MnRuPt2Ni4 (Pmm2)

MnRuPt2Ni4 was derived from MnFePt2Ni4 (Pmm2; itself made from Ni3Fe by substitution) by replacing Fe by Ru.

PBE: plane-wave DFT (VASP), gave the structure
PET-OMat-S: machine-learned potential, relaxed for itself
TPSS: meta-GGA DFT (VASP), at the PBE geometry

Computing times, on virtual CPUs of a shared server
Method | k-points | One run
PBE (VASP) | 10×10×5 | 3.2 min on 12 CPUs
TPSS (VASP) | 10×10×5 | 15 min on 12 CPUs
PET-OMat-S | n/a | under 1 s on 1 CPU
One run is the wall time to compute the 8-atom cell from scratch, at fixed geometry with those k-points, plus any analysis of its bands, orbitals and charges, which differs between methods.

The density of states is a broadened average over interpolated bands, and can be 20% or more from the value at the Fermi level itself. The formation energy's elemental references include antiferromagnetic fcc Mn. The spins were started parallel, and another order may lie lower.

Property | PBE | PET-OMat-S | TPSS
Formation energy (eV/atom) | −0.075 | −0.075 | n/a
Spin moment per atom (μB) | 0.99 | n/a | 1.09
Volume per atom (Å³) | 12.93 | 12.83 | n/a
Bulk modulus (GPa) | n/a | 177 | n/a
Density of states at E_F (states/eV per atom) | 1.23 | n/a | 1.06

It has no band gap in PBE, and the states at the Fermi level are mainly Ni d and Ru d.

At 0 K, PET-OMat-S finds no imaginary vibration in a supercell of 32 atoms.

The crystal is orthorhombic (Pmm2). Its primitive cell in POSCAR format:
MnRuPt2Ni4
1.0
3.7291 0 0
0 3.7135 0
0 0 7.4692
Mn Ru Ni Pt
1 1 4 2
Direct
0 0 0.5086
0 0 0.9884
0.5 0.5 0.9914
0.5 0 0.2403
0 0.5 0.7595
0.5 0 0.7603
0 0.5 0.2411
0.5 0.5 0.5105